Relaxed structures: TaNbAl6

In TaNbAl6, one Al atom in 18 (next to 8 Al, 2 Nb and 2 Ta) was replaced by Fe or Zn. All runs used one cell of 24 atoms, in which the atoms and the lattice relaxed.

Fe substituting for Al (next to 8 Al, 2 Nb and 2 Ta) in TaNbAl6 (C2/m), 1 in 18, spin-polarized, relaxed in PBEsol (VASP):
24
Lattice="4.6624 -5.7347 -0.0119 -4.6624 -5.7347 0.0119 3.1189 0 -6.9849" pbc="T T T"
Nb -1.542 -5.735 -6.97
Al 0.437 -7.628 -6.088
Al 5.009 -5.735 -6.113
Al 0.437 -3.841 -6.088
Al 2.338 -9.561 -5.248
Fe 2.323 -5.735 -5.218
Al 2.338 -1.908 -5.248
Al 4.244 -7.63 -4.389
Al -0.338 -5.735 -4.358
Al 4.244 -3.839 -4.389
Ta 1.553 -7.66 -3.486
Ta 6.222 -5.735 -3.511
Ta 1.553 -3.81 -3.486
Al 3.468 -5.735 -2.667
Al -1.159 -7.644 -2.616
Al -1.159 -3.825 -2.616
Al 0.783 -9.573 -1.74
Al 0.783 -5.735 -1.739
Al 0.783 -1.896 -1.74
Al 2.72 -7.642 -0.883
Al 2.72 -3.827 -0.883
Al -1.905 -5.735 -0.83
Nb 0.008 -7.661 -0.011
Nb 0.008 -3.809 -0.011
